MoPI (P-6m2)

This crystal was built from WAsCl (P-6m2; itself made from MoSe2 by substitution) by replacing W by Mo, then replacing As by P, then replacing Cl by I.

How was it computed?
The geometry is from rev-vdW-DF2 (VASP, 450 eV cutoff) under symmetry constraints. Single-point runs followed with r2SCAN+rVV10 (VASP) and all-electron LDA (FLEUR).

Computing times, on virtual CPUs of a shared server
Method | k-points | One run
rev-vdW-DF2 (VASP) | 15×15×3 | not given
LDA (FLEUR) | 15×15×3 | 18 min on 8 CPUs
r2SCAN+rVV10 (VASP) | 15×15×3 | not given
One run is the wall time to compute the 6-atom cell from scratch, at fixed geometry with those k-points, plus any analysis of its bands, orbitals and charges, which differs between methods.

The cell's proportions changed by 26% as it relaxed. A machine-learned potential finds that this structure, once disturbed, distorts and gains at least 238 meV per atom. The density of states is a broadened average over interpolated bands, and can be 20% or more from the value at the Fermi level itself. The formation energy's elemental references include the I2 molecule and orthorhombic P. The spins were started parallel, and another order may lie lower.

Where are the atoms?
The crystal is hexagonal (P-6m2). Its primitive cell in fractional coordinates:
a, b, c = 3.688, 3.688, 12.398 Å; α, β, γ = 90°, 90°, 120°
I 0 0 0.6482
I 0 0 0.3518
P 0.3333 0.6667 0.0936
P 0.3333 0.6667 0.9064
Mo 0.3333 0.6667 0.5
Mo 0 0 0

What does the calculation predict?
Property | Method and value
Formation energy (eV/atom) | rev-vdW-DF2 gives 0.063
Spin moment per atom (μB) | rev-vdW-DF2 gives 0.32, r2SCAN+rVV10 gives 0.33, LDA gives 0.31
Volume per atom (Å³) | rev-vdW-DF2 gives 24.33
Density of states at E_F (states/eV per atom) | rev-vdW-DF2 gives 0.82, r2SCAN+rVV10 gives 0.56, LDA gives 0.96

It has no band gap in rev-vdW-DF2, and the states at the Fermi level are mainly Mo d.

What is known of its stability?
In rev-vdW-DF2 it is unstable against its elements.